Relaxed structures: TiVC2

In TiVC2, every V atom was replaced by Nb, Mo or Ta. Each began in the structure of TiVC2, and the atoms and the lattice relaxed within its symmetry.

TiMoC2 (R-3m), relaxed in PBEsol (GPAW):
{"group": "R-3m", "cell": {"a": 3.033, "c": 15.02}, "sites": [["C", "6c", 0, 0, 0.2489], ["Mo", "3a", 0, 0, 0], ["Ti", "3b", 0, 0, 0.5]]}

TiTaC2 (R-3m), held on the lattice of TiVC2, relaxed in PBEsol (GPAW):
{"group": "R-3m", "cell": {"a": 2.974, "c": 14.613}, "sites": [["C", "6c", 0, 0, 0.2472], ["Ta", "3a", 0, 0, 0], ["Ti", "3b", 0, 0, 0.5]]}
